Relaxed structures: HgS

Films of HgS with (11-20) faces were cut to different thicknesses. Each has the bulk's composition, and bare surfaces. The in-plane lattice was held at the bulk's, and all atoms relaxed.

The (11-20) surface of HgS (P63mc), 4.2 Å film, relaxed in PBEsol (VASP):
8
Lattice="6.7953 0 0 0 7.2163 0 0 0 15.0816" pbc="T T F"
S 4.374 1.056 6.322
S 0.977 6.16 6.322
Hg 6.654 1.007 7.256
Hg 3.257 6.21 7.256
Hg 3.257 2.602 7.825
Hg 6.654 4.615 7.825
S 0.977 2.552 8.76
S 4.374 4.665 8.76

The (11-20) surface of HgS (P63mc), 6.2 Å film, relaxed in PBEsol (VASP):
12
Lattice="6.7953 0 0 0 7.2163 0 0 0 17.1633" pbc="T T F"
S 4.65 1.607 6.376
S 1.252 5.609 6.376
Hg 6.351 0.003 6.464
Hg 2.953 7.214 6.464
S 1.281 1.983 8.582
Hg 3.008 3.579 8.582
Hg 6.406 3.637 8.582
S 4.678 5.233 8.582
Hg 6.351 0.003 10.699
Hg 2.953 7.214 10.699
S 4.65 1.607 10.787
S 1.252 5.609 10.787

The (11-20) surface of HgS (P63mc), 8.3 Å film, relaxed in PBEsol (VASP):
16
Lattice="6.7953 0 0 0 7.2163 0 0 0 19.2449" pbc="T T F"
S 4.314 1.252 6.333
S 0.917 5.964 6.333
Hg 6.621 0.831 7.088
Hg 3.224 6.385 7.088
Hg 3.423 2.484 8.304
Hg 0.025 4.732 8.304
S 0.903 2.385 8.712
S 4.301 4.832 8.712
S 4.301 1.224 10.533
S 0.903 5.993 10.533
Hg 0.025 1.124 10.941
Hg 3.423 6.092 10.941
Hg 3.224 2.777 12.156
Hg 6.621 4.439 12.156
S 0.917 2.356 12.912
S 4.314 4.861 12.912

The (11-20) surface of HgS (P63mc), 10.4 Å film, relaxed in PBEsol (VASP):
20
Lattice="6.7953 0 0 0 7.2163 0 0 0 21.3266" pbc="T T F"
S 4.385 1.588 6.476
S 0.988 5.629 6.476
Hg 6.272 0.207 6.718
Hg 2.874 7.009 6.718
S 0.971 2.197 8.465
S 4.369 5.019 8.465
Hg 3.438 2.721 8.798
Hg 0.041 4.496 8.798
Hg 0.22 1.187 10.663
S 4.403 1.29 10.663
S 1.006 5.926 10.663
Hg 3.618 6.03 10.663
Hg 3.438 2.721 12.528
Hg 0.041 4.496 12.528
S 0.971 2.197 12.862
S 4.369 5.019 12.862
Hg 6.272 0.207 14.608
Hg 2.874 7.009 14.608
S 4.385 1.588 14.85
S 0.988 5.629 14.85
